Relaxed structures: SnZrS3

In SnZrS3, a fraction x of the Zr atoms was replaced by Hf. Every composition used one cell of 20 atoms with 4 of these sites, and the atoms and the lattice relaxed.

SnZrS3 (Pnma), relaxed in r2SCAN (VASP):
{"group": "Pnma", "cell": {"a": 9.458, "b": 3.742, "c": 14.085}, "sites": [["S", "4c", 0.0128, 0.25, 0.106], ["S", "4c", 0.1752, 0.25, 0.5047], ["S", "4c", 0.2324, 0.75, 0.2855], ["Sn", "4c", 0.0536, 0.25, 0.3308], ["Zr", "4c", 0.1585, 0.25, 0.9509]]}

SnZrS3 (Pnma), relaxed in PBEsol (GPAW):
{"group": "Pnma", "cell": {"a": 9.173, "b": 3.689, "c": 13.579}, "sites": [["S", "4c", 0.0087, 0.25, 0.1099], ["S", "4c", 0.1673, 0.25, 0.5118], ["S", "4c", 0.2279, 0.75, 0.2828], ["Sn", "4c", 0.0398, 0.25, 0.3299], ["Zr", "4c", 0.1633, 0.25, 0.9536]]}

Sn4HfZr3S12 (Pm), relaxed in PBEsol (GPAW):
{"group": "Pm", "cell": {"a": 9.161, "b": 3.684, "c": 13.605, "beta": 90.11}, "sites": [["Hf", "1a", 0.6622, 0, 0.5474], ["S", "1a", 0.0097, 0, 0.1097], ["S", "1a", 0.1667, 0, 0.5111], ["S", "1a", 0.272, 0, 0.7829], ["S", "1a", 0.5105, 0, 0.3912], ["S", "1a", 0.6668, 0, 0.9886], ["S", "1a", 0.7719, 0, 0.7165], ["S", "1b", 0.2289, 0.5, 0.2825], ["S", "1b", 0.3328, 0.5, 0.0116], ["S", "1b", 0.4914, 0.5, 0.6099], ["S", "1b", 0.7288, 0.5, 0.2172], ["S", "1b", 0.83, 0.5, 0.4892], ["S", "1b", 0.9902, 0.5, 0.89], ["Sn", "1a", 0.0399, 0, 0.3288], ["Sn", "1a", 0.5401, 0, 0.1702], ["Sn", "1b", 0.4606, 0.5, 0.8304], ["Sn", "1b", 0.9609, 0.5, 0.6699], ["Zr", "1a", 0.1631, 0, 0.953], ["Zr", "1b", 0.3366, 0.5, 0.4533], ["Zr", "1b", 0.837, 0.5, 0.0466]]}

Sn2HfZrS6 (Pmc21), relaxed in PBEsol (GPAW):
{"group": "Pmc2_1", "cell": {"a": 3.678, "b": 13.63, "c": 9.149}, "sites": [["Hf", "2b", 0.5, 0.2979, 0.338], ["S", "2a", 0, 0.0325, 0.7701], ["S", "2a", 0, 0.2394, 0.1699], ["S", "2a", 0, 0.36, 0.5096], ["S", "2b", 0.5, 0.1414, 0.4886], ["S", "2b", 0.5, 0.2606, 0.8337], ["S", "2b", 0.5, 0.4664, 0.2283], ["Sn", "2a", 0, 0.4195, 0.0388], ["Sn", "2b", 0.5, 0.0787, 0.9597], ["Zr", "2a", 0, 0.2031, 0.6632]]}

Sn4Hf3ZrS12 (Pm), relaxed in PBEsol (GPAW):
{"group": "Pm", "cell": {"a": 9.136, "b": 3.672, "c": 13.657, "beta": 90.1}, "sites": [["Hf", "1a", 0.662, 0, 0.5479], ["Hf", "1b", 0.3379, 0.5, 0.4518], ["Hf", "1b", 0.8383, 0.5, 0.0481], ["S", "1a", 0.0106, 0, 0.1098], ["S", "1a", 0.1694, 0, 0.5098], ["S", "1a", 0.2701, 0, 0.7826], ["S", "1a", 0.5114, 0, 0.3911], ["S", "1a", 0.6695, 0, 0.9899], ["S", "1a", 0.7698, 0, 0.7168], ["S", "1b", 0.2294, 0.5, 0.2833], ["S", "1b", 0.3338, 0.5, 0.0104], ["S", "1b", 0.4887, 0.5, 0.6086], ["S", "1b", 0.7292, 0.5, 0.2164], ["S", "1b", 0.8309, 0.5, 0.4905], ["S", "1b", 0.9876, 0.5, 0.8913], ["Sn", "1a", 0.039, 0, 0.3294], ["Sn", "1a", 0.5391, 0, 0.1695], ["Sn", "1b", 0.4602, 0.5, 0.8293], ["Sn", "1b", 0.9603, 0.5, 0.6711], ["Zr", "1a", 0.163, 0, 0.9525]]}

SnHfS3 (Pnma), relaxed in r2SCAN (VASP):
{"group": "Pnma", "cell": {"a": 9.381, "b": 3.701, "c": 14.151}, "sites": [["Hf", "4c", 0.1564, 0.25, 0.9496], ["S", "4c", 0.0157, 0.25, 0.1045], ["S", "4c", 0.1779, 0.25, 0.5033], ["S", "4c", 0.2362, 0.75, 0.2866], ["Sn", "4c", 0.0536, 0.25, 0.3311]]}
